Relaxed structures: Pb2CdS2Se

Films of Pb2CdS2Se with (010) faces were cut to different thicknesses. Each has the bulk's composition, and bare surfaces. Indices refer to the conventional cell of the ordered crystal (Cm). The in-plane lattice was held at the bulk's, and all atoms relaxed.

Pb2CdS2Se (P1), relaxed in r2SCAN+rVV10:
6
Lattice="0.0022 -4.2289 0.0005 -1.022 0 4.1865 -7.8613 2.119 -3.9917" pbc="T T T"
Pb -7.886 -2.108 -3.871
Pb -5.433 0.001 -1.03
S -2.761 0.001 -0.252
Se -5.777 -2.115 1.206
Cd -3.065 -2.113 1.295
S -0.738 -2.111 2.428

The (010) surface of Pb2CdS2Se (P1), 4.2 Å film, relaxed in HSE06:
12
Lattice="17.2387 -0.0089 0 -0.0701 4.461 0 0 0 15.1062" pbc="T T F"
Pb 8.495 2.011 5.696
S 11.153 2.033 5.71
Pb 14.651 2.032 6.674
Se 5.105 2.033 6.907
Cd 11.367 4.266 6.895
S 8.541 4.25 7.325
S 17.196 2.015 7.781
Cd 2.783 2.04 8.211
Se 13.689 4.259 8.199
Pb 5.996 4.267 8.433
Pb 17.08 4.237 9.411
S 2.499 4.268 9.397

The (010) surface of Pb2CdS2Se (P1), 4.2 Å film, relaxed in PBEsol:
12
Lattice="17.0258 0.0109 0 -0.0643 4.288 0 0 0 15.1062" pbc="T T F"
S 11.162 1.965 5.895
Pb 8.425 1.944 5.96
Se 5.096 1.964 6.701
Pb 14.237 1.974 6.668
Cd 11.176 4.109 7.208
S 0.021 1.942 7.452
S 8.502 4.091 7.653
Cd 2.694 1.96 7.899
Pb 5.693 4.113 8.438
Se 13.577 4.113 8.406
Pb 16.904 4.093 9.145
S 2.616 4.104 9.212

The (010) surface of Pb2CdS2Se (P1), 4.2 Å film, relaxed in r2SCAN:
12
Lattice="17.2428 -0.0119 0 -0.071 4.3998 0 0 0 15.1062" pbc="T T F"
Pb 8.507 1.981 5.699
S 11.183 2.003 5.696
Pb 14.62 2.003 6.66
Se 5.1 2.004 6.867
Cd 11.357 4.206 6.934
S 8.556 4.188 7.371
S -0.03 1.994 7.735
Cd 2.771 2.012 8.173
Se 13.685 4.198 8.24
Pb 5.964 4.209 8.446
S 2.525 4.209 9.41
Pb 17.092 4.175 9.406

The (010) surface of Pb2CdS2Se (P1), 4.2 Å film, relaxed in r2SCAN+rVV10:
12
Lattice="17.1656 -0.0055 0 -0.069 4.3091 0 0 0 15.1062" pbc="T T F"
S 11.168 1.966 5.712
Pb 8.477 1.943 5.754
Pb 14.499 1.969 6.643
Se 5.089 1.966 6.811
Cd 11.293 4.122 7.014
S 8.535 4.104 7.462
S -0.013 1.952 7.644
Cd 2.745 1.971 8.092
Se 13.638 4.118 8.295
Pb 5.881 4.126 8.463
S 2.551 4.123 9.394
Pb 17.026 4.095 9.352

The (010) surface of Pb2CdS2Se (P1), 8.4 Å film, relaxed in HSE06:
24
Lattice="17.2387 -0.0089 0 -0.0701 4.461 0 0 0 19.3172" pbc="T T F"
Pb 8.668 2.057 6.006
S 11.329 2.095 6
Pb 14.589 2.073 6.491
Se 4.97 2.086 6.618
Cd 11.334 4.33 7.305
S 0.003 2.037 7.394
S 8.677 4.29 7.674
Cd 2.596 2.086 7.763
Se 13.917 4.302 8.163
Pb 5.419 4.329 8.369
S 2.628 4.315 9.13
Pb 17.118 4.296 9.116
Pb 8.545 1.973 10.206
S 11.293 2.001 10.194
Pb 14.083 2.017 10.945
Se 5.347 2.007 11.154
S 0.102 1.929 11.646
Cd 11.191 4.229 11.56
S 8.596 4.232 11.926
Cd 2.761 1.938 12.001
Se 13.568 4.254 12.698
Pb 5.943 4.237 12.828
Pb 0.029 4.159 13.314
S 2.69 4.173 13.308

The (010) surface of Pb2CdS2Se (P1), 8.4 Å film, relaxed in PBEsol:
24
Lattice="17.0258 0.0109 0 -0.0643 4.288 0 0 0 19.3172" pbc="T T F"
Pb 8.569 1.947 6.103
S 11.249 2 6.295
Pb 14.261 1.985 6.473
Se 4.949 1.981 6.628
S 0.078 1.94 7.27
Cd 2.587 1.966 7.753
S 8.468 4.086 7.816
Cd 11.147 4.146 7.772
Se 13.835 4.126 8.263
Pb 5.426 4.128 8.45
Pb 16.881 4.095 9.033
S 2.644 4.114 9.279
S 11.192 1.944 10.038
Pb 8.402 1.934 10.285
Pb 13.973 1.971 10.866
Se 5.357 1.974 11.053
S -0.01 1.918 11.502
Cd 2.669 1.933 11.546
Cd 11.07 4.093 11.565
S 8.561 4.08 12.048
Se 13.432 4.112 12.688
Pb 5.717 4.118 12.844
S 2.707 4.079 13.022
Pb 0.027 4.062 13.214

The (010) surface of Pb2CdS2Se (P1), 8.4 Å film, relaxed in r2SCAN:
24
Lattice="17.2428 -0.0119 0 -0.071 4.3998 0 0 0 19.3172" pbc="T T F"
Pb 8.701 2.012 5.971
S 11.358 2.067 6.13
Pb 14.568 2.037 6.458
Se 4.947 2.063 6.628
S 0.039 2.009 7.377
Cd 11.307 4.273 7.531
S 8.604 4.207 7.672
Cd 2.599 2.062 7.807
Se 13.968 4.233 8.174
Pb 5.461 4.267 8.394
Pb 17.1 4.214 9.127
S 2.635 4.275 9.262
S 11.302 1.97 10.058
Pb 8.523 1.966 10.194
Pb 14.122 1.995 10.924
Se 5.392 2 11.142
Cd 11.191 4.176 11.512
S 0.024 1.913 11.648
Cd 2.73 1.877 11.776
S 8.631 4.176 11.943
Se 13.54 4.197 12.691
Pb 5.913 4.196 12.861
S 2.714 4.088 13.18
Pb 0.057 4.105 13.348

The (010) surface of Pb2CdS2Se (P1), 8.4 Å film, relaxed in r2SCAN+rVV10:
24
Lattice="17.1656 -0.0055 0 -0.069 4.3091 0 0 0 19.3172" pbc="T T F"
Pb 8.664 2.083 6.042
Pb 14.273 2.051 6.342
S 11.338 2.287 6.313
Se 4.997 2.065 6.657
S 0.098 1.99 7.222
Cd 2.591 2.051 7.686
Cd 11.283 0.14 7.848
S 8.516 4.212 7.751
Se 13.967 4.188 8.142
Pb 5.48 4.224 8.472
Pb 16.996 4.152 8.972
S 2.655 4.258 9.257
S 11.293 1.827 10.057
Pb 8.463 1.884 10.35
Pb 14.111 1.898 10.839
Se 5.435 1.933 11.175
Cd 2.689 1.627 11.469
S -0.014 1.801 11.569
Cd 11.154 4.033 11.631
S 8.661 4.053 12.098
Se 13.561 4.053 12.656
S 2.748 3.79 13.004
Pb 5.666 4.07 12.978
Pb 0.068 3.934 13.276
